Relaxed structures from a DFT study of interstitial Ni in RuSi (P213)

They can include metastable forms and reference structures, such as a clean host or a free molecule. Learned potentials proposed many of the starting structures, and made any amorphous part.

A periodic cell (NiRu36Si36, charge +2), relaxed in r2SCAN:
73
Lattice="0 -4.7051 -9.4102 -9.4102 0 4.7051 -4.7051 9.4102 0" pbc="T T T"
Ru -5.251 2.905 -7.646
Si -2.806 -2.777 -7.473
Si -5.067 -4.358 -6.692
Si -5.122 0.41 -6.684
Si -5.138 5.113 -6.685
Ru -7.582 -0.57 -6.483
Ru -2.929 -0.564 -6.488
Ru -7.581 4.147 -6.525
Ru -6.398 -3.049 -5.373
Ru -1.798 -2.918 -5.272
Si -9.276 -1.927 -5.335
Ru -11.197 1.774 -5.263
Ru -6.461 1.857 -5.319
Si -4.274 -1.974 -5.119
Si -8.993 2.794 -5.13
Si -4.275 2.783 -5.103
Si -11.366 -0.411 -4.287
Si -1.927 -0.436 -4.296
Si -6.396 -0.137 -4.257
Si -11.344 4.232 -4.335
Si -6.615 4.285 -4.305
Ru -8.844 -4.169 -4.204
Ru -8.853 0.599 -4.16
Ru -8.822 5.218 -4.152
Ru -4.12 0.553 -4.15
Ru -4.155 5.251 -4.145
Ni -7.744 -1.64 -4.002
Ru -5.255 -1.86 -2.904
Ru -10.036 -1.798 -2.912
Ru -9.987 2.896 -2.909
Ru -5.275 2.893 -2.902
Ru -5.281 7.583 -2.914
Si -12.183 1.91 -2.77
Si -2.794 1.942 -2.791
Si -7.488 6.607 -2.768
Si -7.488 1.937 -2.75
Si -7.458 -3.023 -2.519
Si -9.844 0.394 -1.934
Si -5.124 0.384 -1.922
Si -9.794 5.094 -1.93
Si -5.123 5.098 -1.943
Ru -2.928 -0.598 -1.809
Ru -12.318 4.116 -1.794
Ru -7.607 4.124 -1.781
Ru -2.913 4.14 -1.794
Ru -7.599 -0.559 -1.746
Ru -1.88 1.73 -0.604
Ru -11.208 1.776 -0.561
Ru -6.507 1.769 -0.554
Ru -6.497 6.473 -0.563
Ru -11.164 6.441 -0.48
Si -9.016 -1.936 -0.406
Si -8.998 2.743 -0.431
Si -4.304 2.747 -0.435
Si -8.972 7.436 -0.409
Si -4.295 7.469 -0.447
Si -6.643 -0.437 0.448
Si -11.372 4.253 0.438
Si -6.624 4.275 0.425
Si -6.644 8.953 0.389
Ru -4.146 0.526 0.538
Ru -4.139 5.261 0.543
Ru -8.86 0.547 0.556
Ru -8.826 5.233 0.581
Ru -9.973 2.883 1.773
Ru -5.251 2.896 1.764
Ru -9.947 7.574 1.8
Si -7.454 1.917 1.913
Si -12.174 6.61 1.94
Si -7.457 6.641 1.905
Si -9.83 0.365 2.76
Si -9.822 5.116 2.761
Ru -12.311 8.805 2.873

A periodic cell (NiRu36Si36), relaxed in r2SCAN:
73
Lattice="0 -4.7051 -9.4102 -9.4102 0 4.7051 -4.7051 9.4102 0" pbc="T T T"
Ru -5.253 2.914 -7.65
Si -2.802 -2.759 -7.482
Si -5.063 -4.351 -6.696
Si -5.125 0.415 -6.674
Si -5.134 5.122 -6.696
Ru -2.923 -0.55 -6.48
Ru -7.56 -0.546 -6.5
Ru -7.581 4.162 -6.532
Ru -6.39 -3.032 -5.382
Ru -1.783 -2.908 -5.279
Si -9.277 -1.927 -5.34
Ru -11.182 1.793 -5.265
Ru -6.454 1.902 -5.304
Si -4.272 -1.972 -5.126
Si -8.982 2.802 -5.115
Si -4.269 2.8 -5.095
Si -11.356 -0.391 -4.286
Si -1.927 -0.418 -4.294
Si -6.404 -0.128 -4.288
Si -11.341 4.263 -4.331
Si -6.607 4.3 -4.309
Ru -8.85 -4.15 -4.219
Ru -8.81 5.229 -4.159
Ru -8.845 0.621 -4.123
Ru -4.119 0.566 -4.146
Ru -4.157 5.267 -4.148
Ni -7.737 -1.647 -4.015
Ru -5.249 -1.866 -2.913
Ru -10.033 -1.786 -2.916
Ru -9.984 2.922 -2.904
Ru -5.266 2.898 -2.887
Ru -5.277 7.601 -2.918
Si -12.174 1.935 -2.77
Si -2.792 1.963 -2.788
Si -7.481 6.625 -2.772
Si -7.475 1.958 -2.748
Si -7.472 -2.997 -2.5
Si -9.833 0.408 -1.927
Si -5.133 0.365 -1.922
Si -9.793 5.12 -1.937
Si -5.109 5.107 -1.939
Ru -2.926 -0.589 -1.805
Ru -12.315 4.137 -1.789
Ru -7.602 4.141 -1.784
Ru -2.894 4.171 -1.79
Ru -7.611 -0.551 -1.737
Ru -1.892 1.743 -0.604
Ru -11.204 1.793 -0.559
Ru -6.5 1.783 -0.55
Ru -6.485 6.483 -0.571
Ru -11.16 6.457 -0.461
Si -9.004 -1.931 -0.399
Si -8.992 2.762 -0.425
Si -4.295 2.757 -0.441
Si -8.97 7.441 -0.412
Si -4.288 7.481 -0.434
Si -6.638 -0.422 0.444
Si -11.367 4.272 0.439
Si -6.62 4.286 0.419
Si -6.643 8.968 0.388
Ru -4.148 0.532 0.532
Ru -4.127 5.276 0.55
Ru -8.852 0.564 0.564
Ru -8.814 5.248 0.575
Ru -9.97 2.902 1.771
Ru -5.23 2.901 1.758
Ru -9.936 7.584 1.8
Si -7.446 1.941 1.91
Si -12.157 6.617 1.94
Si -7.449 6.651 1.912
Si -9.821 0.38 2.769
Si -9.786 5.128 2.776
Ru -12.31 8.813 2.874

A periodic cell (NiRu36Si36, charge -2), relaxed in r2SCAN:
73
Lattice="0 -4.7051 -9.4102 -9.4102 0 4.7051 -4.7051 9.4102 0" pbc="T T T"
Ru -5.245 2.925 -7.665
Si -2.804 -2.77 -7.479
Si -5.063 -4.359 -6.7
Si -5.143 0.406 -6.669
Si -5.132 5.143 -6.71
Ru -7.509 -0.57 -6.518
Ru -2.93 -0.553 -6.48
Ru -7.583 4.162 -6.544
Ru -6.369 -3.037 -5.385
Si -9.289 -1.937 -5.354
Ru -1.791 -2.912 -5.264
Ru -11.19 1.804 -5.26
Ru -6.436 1.935 -5.293
Si -4.261 -1.98 -5.119
Si -8.98 2.81 -5.109
Si -4.258 2.804 -5.085
Si -11.35 -0.387 -4.279
Si -1.927 -0.418 -4.298
Si -6.412 -0.127 -4.321
Si -11.339 4.268 -4.33
Si -6.605 4.286 -4.317
Ru -8.834 -4.15 -4.239
Ru -8.873 0.636 -4.135
Ru -4.123 0.561 -4.144
Ru -8.804 5.22 -4.145
Ru -4.164 5.276 -4.148
Ni -7.759 -1.639 -4.026
Ru -5.256 -1.864 -2.92
Ru -10.044 -1.812 -2.907
Ru -9.991 2.932 -2.899
Ru -5.254 2.9 -2.871
Ru -5.271 7.609 -2.921
Si -7.463 1.944 -2.754
Si -12.188 1.952 -2.771
Si -2.806 1.974 -2.789
Si -7.475 6.627 -2.774
Si -7.477 -2.983 -2.5
Si -9.831 0.401 -1.939
Si -5.146 0.354 -1.923
Si -9.788 5.126 -1.925
Si -5.112 5.111 -1.941
Ru -2.93 -0.596 -1.804
Ru -12.318 4.149 -1.774
Ru -7.602 4.129 -1.782
Ru -2.902 4.191 -1.78
Ru -7.604 -0.524 -1.744
Ru -1.918 1.741 -0.61
Ru -11.212 1.784 -0.575
Ru -6.481 6.479 -0.572
Ru -6.497 1.785 -0.542
Ru -11.167 6.46 -0.456
Si -9.006 -1.924 -0.411
Si -4.285 2.743 -0.448
Si -9.002 2.763 -0.415
Si -8.975 7.436 -0.412
Si -4.281 7.48 -0.438
Si -6.643 -0.426 0.441
Si -11.371 4.283 0.448
Si -6.614 4.273 0.419
Si -6.65 8.969 0.386
Ru -4.158 0.515 0.528
Ru -8.853 0.566 0.575
Ru -8.804 5.246 0.578
Ru -4.13 5.273 0.559
Ru -5.212 2.882 1.75
Ru -9.998 2.911 1.776
Ru -9.937 7.579 1.807
Si -7.435 1.931 1.912
Si -12.158 6.615 1.944
Si -7.433 6.642 1.919
Si -9.818 0.386 2.784
Si -9.752 5.123 2.803
Ru -12.307 8.813 2.867

A periodic cell (NiRu36Si36, charge -1, atomic moments summing to 1 μB), relaxed in r2SCAN:
73
Lattice="0 -4.7051 -9.4102 -9.4102 0 4.7051 -4.7051 9.4102 0" pbc="T T T"
Ru -5.247 2.916 -7.656
Si -2.802 -2.764 -7.482
Si -5.061 -4.354 -6.697
Si -5.133 0.413 -6.672
Si -5.133 5.13 -6.7
Ru -7.541 -0.56 -6.507
Ru -2.929 -0.552 -6.479
Ru -7.58 4.162 -6.539
Ru -6.381 -3.034 -5.383
Ru -1.788 -2.91 -5.273
Si -9.281 -1.934 -5.348
Ru -11.184 1.797 -5.263
Ru -6.445 1.916 -5.301
Si -4.271 -1.973 -5.122
Si -8.98 2.805 -5.115
Si -4.266 2.802 -5.092
Si -11.353 -0.39 -4.286
Si -1.926 -0.418 -4.296
Si -6.412 -0.123 -4.296
Si -11.341 4.266 -4.329
Si -6.608 4.294 -4.313
Ru -8.843 -4.153 -4.225
Ru -8.808 5.226 -4.153
Ru -4.162 5.272 -4.15
Ru -8.854 0.631 -4.125
Ru -4.121 0.564 -4.145
Ni -7.746 -1.647 -4.02
Ru -5.252 -1.864 -2.914
Ru -10.042 -1.794 -2.917
Ru -9.987 2.926 -2.903
Ru -5.261 2.899 -2.881
Ru -5.274 7.603 -2.92
Si -12.179 1.939 -2.77
Si -2.797 1.967 -2.789
Si -7.479 6.626 -2.773
Si -7.472 1.954 -2.749
Si -7.473 -2.992 -2.497
Si -9.829 0.405 -1.933
Si -5.137 0.362 -1.921
Si -9.792 5.122 -1.932
Si -5.111 5.109 -1.942
Ru -2.927 -0.592 -1.804
Ru -12.315 4.14 -1.781
Ru -7.601 4.137 -1.784
Ru -2.898 4.18 -1.789
Ru -7.606 -0.541 -1.738
Ru -1.904 1.743 -0.608
Ru -11.206 1.786 -0.568
Ru -6.482 6.481 -0.572
Ru -6.498 1.787 -0.546
Ru -11.164 6.456 -0.457
Si -9.006 -1.927 -0.405
Si -8.995 2.762 -0.422
Si -4.29 2.754 -0.442
Si -8.973 7.438 -0.414
Si -4.284 7.481 -0.435
Si -6.64 -0.422 0.443
Si -11.369 4.276 0.443
Si -6.617 4.28 0.418
Si -6.644 8.97 0.388
Ru -4.152 0.525 0.53
Ru -8.853 0.565 0.57
Ru -8.808 5.247 0.577
Ru -4.128 5.273 0.552
Ru -9.982 2.905 1.771
Ru -5.223 2.893 1.756
Ru -9.936 7.583 1.802
Si -7.444 1.938 1.912
Si -12.158 6.617 1.941
Si -7.441 6.646 1.916
Si -9.821 0.381 2.777
Si -9.771 5.127 2.786
Ru -12.309 8.812 2.871

A periodic cell (NiRu36Si36, charge +1, atomic moments summing to 1 μB), relaxed in r2SCAN:
73
Lattice="0 -4.7051 -9.4102 -9.4102 0 4.7051 -4.7051 9.4102 0" pbc="T T T"
Ru -5.256 2.902 -7.647
Si -2.805 -2.777 -7.478
Si -5.068 -4.361 -6.693
Si -5.126 0.406 -6.679
Si -5.137 5.109 -6.688
Ru -7.577 -0.568 -6.491
Ru -2.93 -0.564 -6.484
Ru -7.585 4.147 -6.529
Ru -6.397 -3.045 -5.376
Ru -1.792 -2.92 -5.275
Si -9.281 -1.938 -5.342
Ru -11.194 1.778 -5.264
Ru -6.461 1.875 -5.316
Si -4.278 -1.979 -5.122
Si -8.992 2.791 -5.125
Si -4.278 2.783 -5.1
Si -11.364 -0.41 -4.286
Si -1.928 -0.435 -4.297
Si -6.404 -0.137 -4.273
Si -11.347 4.243 -4.329
Si -6.617 4.286 -4.306
Ru -8.848 -4.165 -4.212
Ru -8.82 5.219 -4.154
Ru -8.857 0.606 -4.145
Ru -4.119 0.552 -4.149
Ru -4.162 5.252 -4.149
Ni -7.749 -1.649 -4.008
Ru -5.256 -1.869 -2.911
Ru -10.038 -1.803 -2.912
Ru -9.986 2.902 -2.908
Ru -5.274 2.884 -2.895
Ru -5.28 7.584 -2.917
Si -12.181 1.916 -2.769
Si -7.485 1.939 -2.75
Si -2.795 1.946 -2.788
Si -7.486 6.611 -2.772
Si -7.46 -3.02 -2.509
Si -9.839 0.394 -1.933
Si -5.129 0.369 -1.922
Si -9.796 5.097 -1.93
Si -5.119 5.093 -1.944
Ru -2.93 -0.598 -1.806
Ru -12.318 4.117 -1.789
Ru -7.606 4.124 -1.783
Ru -2.905 4.152 -1.791
Ru -7.605 -0.557 -1.743
Ru -1.892 1.728 -0.603
Ru -11.208 1.775 -0.562
Ru -6.504 1.771 -0.552
Ru -6.491 6.47 -0.569
Ru -11.162 6.444 -0.466
Si -9.011 -1.942 -0.405
Si -8.997 2.744 -0.43
Si -4.301 2.747 -0.436
Si -8.973 7.433 -0.411
Si -4.293 7.468 -0.437
Si -6.642 -0.434 0.446
Si -11.373 4.257 0.438
Si -6.627 4.273 0.42
Si -6.645 8.954 0.388
Ru -4.15 0.523 0.535
Ru -4.135 5.26 0.546
Ru -8.859 0.547 0.559
Ru -8.824 5.234 0.576
Ru -9.974 2.885 1.768
Ru -5.244 2.891 1.763
Ru -9.944 7.572 1.8
Si -7.455 1.922 1.914
Si -12.172 6.61 1.939
Si -7.455 6.638 1.907
Si -9.831 0.365 2.763
Si -9.807 5.115 2.766
Ru -12.314 8.806 2.876

A periodic cell (NiRu36Si36, charge +1, atomic moments summing to 3 μB), relaxed in r2SCAN:
73
Lattice="0 -4.7051 -9.4102 -9.4102 0 4.7051 -4.7051 9.4102 0" pbc="T T T"
Ru -5.25 2.916 -7.662
Si -2.805 -2.785 -7.483
Si -5.073 -4.363 -6.696
Si -5.132 0.402 -6.681
Si -5.137 5.115 -6.676
Ru -7.562 -0.578 -6.498
Ru -2.923 -0.569 -6.49
Ru -7.587 4.149 -6.535
Ru -6.39 -3.043 -5.374
Si -9.286 -1.932 -5.359
Ru -1.8 -2.92 -5.273
Ru -11.197 1.785 -5.255
Ru -6.449 1.88 -5.314
Si -4.271 -1.983 -5.121
Si -8.989 2.795 -5.125
Si -4.269 2.784 -5.095
Si -11.36 -0.408 -4.283
Si -1.93 -0.435 -4.298
Si -6.416 -0.139 -4.281
Si -11.342 4.244 -4.325
Si -6.616 4.279 -4.309
Ru -8.842 -4.152 -4.205
Ru -4.128 0.546 -4.155
Ru -8.861 0.609 -4.147
Ru -8.816 5.214 -4.148
Ru -4.16 5.253 -4.143
Ni -7.765 -1.66 -4.01
Ru -5.269 -1.859 -2.908
Ru -10.031 -1.823 -2.914
Ru -9.983 2.902 -2.902
Ru -5.269 2.89 -2.893
Ru -5.28 7.589 -2.916
Si -12.186 1.92 -2.77
Si -7.479 1.935 -2.752
Si -2.806 1.948 -2.794
Si -7.487 6.611 -2.769
Si -7.481 -3.012 -2.496
Si -9.834 0.4 -1.93
Si -5.134 0.371 -1.924
Si -9.792 5.101 -1.927
Si -5.122 5.098 -1.94
Ru -2.93 -0.602 -1.813
Ru -12.317 4.121 -1.786
Ru -7.606 4.123 -1.781
Ru -2.908 4.154 -1.792
Ru -7.604 -0.562 -1.743
Ru -1.894 1.733 -0.612
Ru -11.211 1.771 -0.568
Ru -6.508 1.77 -0.55
Ru -6.496 6.472 -0.566
Ru -11.166 6.441 -0.471
Si -9.013 -1.941 -0.402
Si -8.999 2.746 -0.427
Si -4.298 2.742 -0.442
Si -8.975 7.432 -0.414
Si -4.29 7.468 -0.447
Si -6.638 -0.436 0.446
Si -11.374 4.258 0.442
Si -6.621 4.268 0.421
Si -6.654 8.955 0.385
Ru -4.157 0.513 0.532
Ru -4.138 5.263 0.548
Ru -8.855 0.55 0.564
Ru -8.817 5.233 0.582
Ru -9.987 2.889 1.766
Ru -5.233 2.884 1.759
Ru -9.947 7.567 1.803
Si -7.44 1.916 1.907
Si -12.172 6.606 1.946
Si -7.446 6.637 1.907
Si -9.828 0.367 2.768
Si -9.799 5.115 2.78
Ru -12.311 8.809 2.875

A periodic cell (NiRu80Si80, charge +2), relaxed in r2SCAN:
161
Lattice="4.7051 9.4102 9.4102 9.4102 -4.7051 9.4102 4.7051 9.4102 -9.4102" pbc="T T T"
Ru 6.495 8.819 -6.49
Si 5.11 7.462 -5.125
Si 7.465 8.967 -4.266
Si 7.477 13.708 -4.255
Ru 5.272 5.269 -4.15
Ru 5.267 9.975 -4.141
Ru 4.149 7.637 -2.94
Ru 8.854 7.616 -2.917
Ru 8.863 12.326 -2.896
Si 6.643 6.642 -2.772
Si 6.646 11.348 -2.757
Si 4.288 5.13 -1.971
Si 8.991 5.116 -1.945
Si 9.002 9.826 -1.934
Si 9.003 14.532 -1.933
Ru 6.488 4.148 -1.788
Ru 6.504 8.852 -1.797
Ru 11.198 8.853 -1.788
Ru 3.019 1.677 -0.67
Ru 7.619 6.502 -0.572
Ru 12.232 6.455 -0.598
Ru 7.621 11.201 -0.56
Si 5.145 2.74 -0.423
Si 5.152 7.509 -0.404
Si 9.816 7.47 -0.42
Si 9.828 12.183 -0.416
Si 7.488 4.286 0.406
Si 12.158 4.261 0.401
Si 3.003 4.589 0.45
Si 7.477 9.004 0.416
Si 12.158 9.019 0.42
Si 7.47 13.698 0.415
Ru 0.555 0.549 0.518
Ru 9.951 5.247 0.562
Ru 5.297 5.277 0.563
Ru 5.272 9.973 0.565
Ru 9.97 9.979 0.564
Ru 9.972 14.686 0.564
Ni 1.667 3.062 0.696
Ru 4.157 2.876 1.798
Ru 8.836 2.908 1.787
Ru 4.146 7.629 1.799
Ru 8.847 7.621 1.782
Ru 13.501 7.632 1.792
Ru 8.846 12.33 1.786
Ru 8.844 17.039 1.785
Si 6.634 1.924 1.939
Si 11.313 6.636 1.939
Si 6.652 6.658 1.942
Si 6.644 11.349 1.937
Si 11.346 11.355 1.934
Si 11.354 16.033 1.935
Si 1.947 1.692 2.193
Si 13.688 5.127 2.739
Si 4.321 0.411 2.773
Si 4.292 5.113 2.785
Si 8.992 5.111 2.765
Si 8.995 9.827 2.763
Si 13.687 9.834 2.769
Si 8.995 14.529 2.764
Ru 6.488 4.139 2.913
Ru 11.195 4.137 2.904
Ru 6.497 8.846 2.919
Ru 11.191 8.842 2.91
Ru 11.197 13.556 2.912
Ru 7.629 1.789 4.139
Ru 12.321 1.79 4.13
Ru 7.621 6.484 4.13
Ru 12.323 6.494 4.132
Ru 7.62 11.198 4.136
Ru 12.326 11.199 4.131
Ru 12.325 15.905 4.144
Ru 2.952 1.762 4.228
Si 5.147 2.761 4.306
Si 9.826 2.766 4.286
Si 5.119 7.47 4.29
Si 9.826 7.462 4.277
Si 14.515 7.482 4.299
Si 9.83 12.172 4.271
Si 14.524 12.18 4.289
Si 7.47 -0.411 5.11
Si 7.472 4.287 5.117
Si 12.179 4.295 5.104
Si 7.474 8.992 5.118
Si 12.183 8.994 5.113
Si 7.48 13.703 5.122
Si 12.179 13.699 5.112
Ru 9.982 9.966 5.246
Ru 5.286 0.557 5.28
Ru 9.975 0.561 5.277
Ru 5.267 5.26 5.269
Ru 9.973 5.257 5.253
Ru 5.263 9.976 5.268
Ru 14.678 9.976 5.277
Ru 14.673 14.668 5.261
Ru 8.841 -1.794 6.468
Ru 8.85 2.918 6.492
Ru 4.139 7.611 6.489
Ru 8.856 7.594 6.474
Ru 13.56 7.615 6.488
Ru 8.87 12.328 6.462
Ru 13.538 12.326 6.488
Si 6.614 -2.761 6.609
Si 6.65 1.941 6.647
Si 11.355 1.959 6.614
Si 6.652 6.623 6.632
Si 11.355 6.632 6.631
Si 6.669 11.342 6.617
Si 11.345 11.349 6.631
Si 16.052 11.341 6.641
Si 9.05 9.768 7.414
Si 9.006 0.431 7.472
Si 8.998 5.125 7.459
Si 13.706 5.123 7.465
Si 13.7 9.82 7.469
Ru 11.238 -0.55 7.617
Ru 6.501 4.148 7.621
Ru 11.201 4.164 7.599
Ru 6.499 8.814 7.585
Ru 11.224 8.832 7.606
Ru 15.906 8.848 7.622
Ru 15.887 13.529 7.609
Si 9.547 -1.914 8.768
Ru 7.621 1.801 8.845
Ru 12.362 1.888 8.805
Ru 7.627 6.495 8.843
Ru 12.335 6.496 8.843
Ru 12.32 11.2 8.839
Ru 17.028 11.196 8.849
Si 9.818 2.81 8.986
Si 5.115 7.479 8.982
Si 9.833 7.469 8.989
Si 14.532 7.471 8.993
Si 14.518 12.167 8.988
Si 7.47 4.296 9.82
Si 12.184 4.305 9.82
Si 7.478 8.955 9.786
Si 12.193 8.984 9.814
Ru 9.968 0.621 9.979
Ru 9.979 5.272 9.972
Ru 10.001 9.942 9.971
Ru 14.675 9.97 9.975
Ru 8.841 2.934 11.194
Ru 8.841 7.621 11.201
Ru 13.556 7.617 11.198
Si 11.351 6.64 11.346
Si 16.047 11.345 11.344
Si 11.341 1.962 11.365
Si 8.997 5.124 12.176
Si 13.702 5.12 12.176
Si 13.7 9.817 12.176
Ru 11.198 4.145 12.326
Ru 11.207 8.837 12.325
Ru 15.903 8.846 12.329
Ru 11.197 -0.552 12.37
Ru 12.323 6.491 13.548
Ru 12.321 1.789 13.557
Si 9.823 7.468 13.693
Si 14.531 7.464 13.681
Si 12.176 4.288 14.53
Si 13.696 5.09 16.88

A periodic cell (NiRu80Si80, charge +1, atomic moments summing to 1 μB), relaxed in r2SCAN:
161
Lattice="4.7051 9.4102 9.4102 9.4102 -4.7051 9.4102 4.7051 9.4102 -9.4102" pbc="T T T"
Ru 6.494 8.821 -6.49
Si 5.108 7.464 -5.123
Si 7.462 8.968 -4.264
Si 7.475 13.708 -4.256
Ru 5.271 5.269 -4.147
Ru 5.265 9.974 -4.141
Ru 4.146 7.635 -2.938
Ru 8.853 7.617 -2.916
Ru 8.863 12.328 -2.895
Si 6.641 6.644 -2.77
Si 6.646 11.348 -2.757
Si 4.286 5.127 -1.967
Si 8.988 5.114 -1.942
Si 9.002 9.827 -1.934
Si 9.003 14.533 -1.934
Ru 6.488 4.149 -1.784
Ru 6.502 8.854 -1.796
Ru 11.197 8.856 -1.787
Ru 3.018 1.678 -0.669
Ru 7.616 6.503 -0.57
Ru 12.226 6.458 -0.598
Ru 7.62 11.201 -0.56
Si 5.141 2.739 -0.423
Si 5.15 7.511 -0.403
Si 9.813 7.47 -0.42
Si 9.826 12.183 -0.415
Si 7.485 4.287 0.407
Si 12.158 4.263 0.402
Si 3.002 4.585 0.442
Si 7.476 9.005 0.416
Si 12.159 9.021 0.419
Si 7.47 13.7 0.415
Ru 0.55 0.543 0.514
Ru 9.949 5.247 0.563
Ru 5.294 5.278 0.566
Ru 5.274 9.975 0.567
Ru 9.97 9.979 0.564
Ru 9.972 14.684 0.562
Ni 1.668 3.061 0.697
Ru 4.158 2.873 1.803
Ru 8.836 2.906 1.787
Ru 4.146 7.632 1.802
Ru 8.846 7.621 1.782
Ru 13.497 7.637 1.792
Ru 8.846 12.329 1.786
Ru 8.844 17.036 1.787
Si 6.634 1.927 1.938
Si 11.313 6.638 1.938
Si 6.65 6.66 1.945
Si 6.646 11.351 1.938
Si 11.346 11.356 1.935
Si 11.353 16.035 1.934
Si 1.945 1.694 2.195
Si 13.685 5.128 2.733
Si 4.319 0.414 2.771
Si 4.288 5.105 2.787
Si 8.99 5.108 2.766
Si 8.994 9.825 2.764
Si 13.686 9.832 2.77
Si 8.995 14.528 2.764
Ru 6.488 4.14 2.915
Ru 11.194 4.137 2.905
Ru 6.497 8.849 2.921
Ru 11.187 8.844 2.911
Ru 11.196 13.558 2.914
Ru 7.628 1.79 4.139
Ru 12.32 1.789 4.131
Ru 7.62 6.485 4.132
Ru 12.321 6.492 4.133
Ru 7.619 11.199 4.138
Ru 12.325 11.2 4.132
Ru 12.324 15.907 4.145
Ru 2.949 1.76 4.232
Si 5.144 2.761 4.307
Si 9.825 2.766 4.287
Si 5.119 7.47 4.291
Si 9.824 7.461 4.278
Si 14.514 7.478 4.298
Si 9.827 12.172 4.273
Si 14.523 12.179 4.29
Si 7.47 -0.407 5.113
Si 7.471 4.289 5.117
Si 12.178 4.296 5.103
Si 7.472 8.993 5.119
Si 12.182 8.994 5.111
Si 7.477 13.704 5.124
Si 12.175 13.701 5.114
Ru 9.982 9.966 5.248
Ru 5.286 0.559 5.28
Ru 9.973 0.562 5.277
Ru 5.267 5.261 5.27
Ru 9.973 5.257 5.253
Ru 5.261 9.977 5.27
Ru 14.676 9.977 5.277
Ru 14.672 14.671 5.263
Ru 8.842 -1.792 6.473
Ru 8.849 2.919 6.492
Ru 4.139 7.614 6.489
Ru 8.857 7.594 6.474
Ru 13.56 7.615 6.488
Ru 8.869 12.327 6.463
Ru 13.537 12.326 6.488
Si 6.612 -2.758 6.611
Si 6.65 1.941 6.648
Si 11.354 1.957 6.618
Si 6.651 6.624 6.634
Si 11.356 6.631 6.631
Si 6.668 11.343 6.62
Si 16.052 11.342 6.641
Si 11.344 11.35 6.633
Si 9.049 9.766 7.416
Si 9.012 0.432 7.477
Si 8.997 5.124 7.459
Si 13.704 5.122 7.465
Si 13.699 9.82 7.469
Ru 11.242 -0.545 7.617
Ru 6.501 4.148 7.621
Ru 11.2 4.165 7.601
Ru 6.499 8.813 7.585
Ru 11.223 8.831 7.607
Ru 15.905 8.847 7.623
Ru 15.885 13.529 7.612
Si 9.549 -1.926 8.771
Ru 7.622 1.802 8.845
Ru 12.361 1.893 8.811
Ru 7.628 6.494 8.844
Ru 12.336 6.496 8.844
Ru 12.321 11.198 8.839
Ru 17.028 11.195 8.848
Si 9.818 2.81 8.991
Si 5.116 7.478 8.985
Si 9.832 7.471 8.992
Si 14.532 7.472 8.995
Si 14.517 12.167 8.989
Si 7.469 4.297 9.822
Si 12.183 4.306 9.822
Si 7.476 8.96 9.789
Si 12.194 8.987 9.814
Ru 9.968 0.623 9.983
Ru 9.98 5.274 9.974
Ru 10.003 9.941 9.971
Ru 14.676 9.97 9.974
Ru 8.84 2.936 11.197
Ru 8.841 7.621 11.203
Ru 13.555 7.617 11.2
Si 11.352 6.642 11.348
Si 16.049 11.346 11.343
Si 11.343 1.962 11.367
Si 8.997 5.125 12.177
Si 13.703 5.121 12.18
Si 13.701 9.818 12.177
Ru 11.198 4.146 12.329
Ru 11.206 8.839 12.326
Ru 15.903 8.847 12.33
Ru 11.195 -0.552 12.372
Ru 12.322 1.789 13.558
Ru 12.322 6.494 13.551
Si 9.821 7.471 13.696
Si 14.531 7.466 13.685
Si 12.174 4.29 14.532
Si 13.697 5.091 16.885
